Computed properties of Ni2NCl (R-3m)

Ni2NCl was built from Cd2NCl (C2/m; itself made from MnS by substitution) by replacing Cd by Ni.

Method
The geometry is from PBEsol (VASP, 520 eV cutoff) under symmetry constraints. Single-point runs followed with r2SCAN+rVV10 (VASP). Values from the machine-learned potential PET-OMat-S follow a separate relaxation.

Computing times, on virtual CPUs of a shared server
Method | k-points | One run
PBEsol (VASP) | 12×12×12 | 4.5 min on 1 CPU
r2SCAN+rVV10 (VASP) | 12×12×12 | 9.3 min on 4 CPUs
PET-OMat-S | n/a | under 1 s on 1 CPU
One run is the wall time to compute the 4-atom cell from scratch, at fixed geometry with those k-points, plus any analysis of its bands, orbitals and charges, which differs between methods.

A machine-learned potential finds that this structure, once disturbed, distorts and gains at least 194 meV per atom. The density of states is a broadened average over interpolated bands, and can be 20% or more from the value at the Fermi level itself. The spins were started parallel, and another order may lie lower.

Properties
Property | Method and value
Formation energy (eV/atom) | PBEsol gives 0.132, PET-OMat-S gives 0.180
Spin moment per atom (μB) | PBEsol gives 0.10, r2SCAN+rVV10 gives 0.43
Volume per atom (Å³) | PBEsol gives 10.99, PET-OMat-S gives 11.77
Bulk modulus (GPa) | PBEsol gives 133
Density of states at E_F (states/eV per atom) | PBEsol gives 1.01, r2SCAN+rVV10 gives 0.63
Shear modulus (GPa) | PBEsol gives 38

It has no band gap in PBEsol, and the states at the Fermi level are mainly Ni d.

Stability
At 0 K, PBEsol finds no imaginary vibration at the zone centre, though PET-OMat-S finds it unstable, with imaginary vibration at the zone centre (down to 50i cm⁻¹). In PBEsol it is unstable against its elements.

Structure
The crystal is trigonal (R-3m). Its primitive cell in extended XYZ format, in Å:
4
Lattice="-2.641 1.5248 -0.0047 0 -3.0495 0 0.8706 1.5248 5.4617" pbc="T T T"
N -0.885 0 2.728
Cl 0 -1.525 0
Ni -0.007 -1.525 3.668
Ni -1.764 1.525 1.789